Relaxed structures: FePt3

In FePt3, one Fe atom in 8 was replaced by Cr or Zn. All runs used one cell of 32 atoms, in which the atoms and the lattice relaxed.

Cr substituting for Fe in FePt3 (P4/mmm), 1 in 8, spin-polarized, relaxed in PBEsol:
{"group": "I4/mmm", "cell": {"a": 7.733, "c": 15.332}, "sites": [["Cr", "2a", 0, 0, 0], ["Fe", "2b", 0, 0, 0.5], ["Fe", "4c", 0, 0.5, 0], ["Fe", "4d", 0, 0.5, 0.25], ["Fe", "4e", 0, 0, 0.2503], ["Pt", "8f", 0.25, 0.25, 0.25], ["Pt", "8h", 0.2482, 0.2482, 0], ["Pt", "16n", 0, 0.2497, 0.3753], ["Pt", "16n", 0, 0.2504, 0.1256]]}

Zn substituting for Fe in FePt3 (P4/mmm), 1 in 8, spin-polarized, relaxed in PBEsol:
{"group": "I4/mmm", "cell": {"a": 7.736, "c": 15.336}, "sites": [["Fe", "2b", 0, 0, 0.5], ["Fe", "4c", 0, 0.5, 0], ["Fe", "4d", 0, 0.5, 0.25], ["Fe", "4e", 0, 0, 0.2497], ["Pt", "8f", 0.25, 0.25, 0.25], ["Pt", "8h", 0.2485, 0.2485, 0.5], ["Pt", "16n", 0, 0.25, 0.3747], ["Pt", "16n", 0, 0.2512, 0.1256], ["Zn", "2a", 0, 0, 0]]}
